Relaxed structures: Na2S

Hydrostatic pressure was applied to Na2S. The atoms and the lattice relaxed at each pressure.

Na2S (Fm-3m), relaxed in PBE (ABINIT):
{"group": "Fm-3m", "cell": {"a": 6.593}, "sites": [["Na", "8c", 0.25, 0.25, 0.25], ["S", "4a", 0, 0, 0]]}

Na2S (Fm-3m), at 2 GPa, relaxed in PBEsol (VASP):
{"group": "Fm-3m", "cell": {"a": 6.366}, "sites": [["Na", "8c", 0.25, 0.25, 0.25], ["S", "4a", 0, 0, 0]]}

Na2S (Fm-3m), at 2 GPa, relaxed in PBE (ABINIT):
{"group": "Fm-3m", "cell": {"a": 6.458}, "sites": [["Na", "8c", 0.25, 0.25, 0.25], ["S", "4a", 0, 0, 0]]}

Na2S (Fm-3m), at 4 GPa, relaxed in PBEsol (VASP):
{"group": "Fm-3m", "cell": {"a": 6.268}, "sites": [["Na", "8c", 0.25, 0.25, 0.25], ["S", "4a", 0, 0, 0]]}

Na2S (Fm-3m), at 4 GPa, relaxed in PBE (ABINIT):
{"group": "Fm-3m", "cell": {"a": 6.353}, "sites": [["Na", "8c", 0.25, 0.25, 0.25], ["S", "4a", 0, 0, 0]]}

Na2S (Fm-3m), at 8 GPa, relaxed in PBEsol (VASP):
{"group": "Fm-3m", "cell": {"a": 6.115}, "sites": [["Na", "8c", 0.25, 0.25, 0.25], ["S", "4a", 0, 0, 0]]}

Na2S (Fm-3m), at 8 GPa, relaxed in PBE (ABINIT):
{"group": "Fm-3m", "cell": {"a": 6.192}, "sites": [["Na", "8c", 0.25, 0.25, 0.25], ["S", "4a", 0, 0, 0]]}
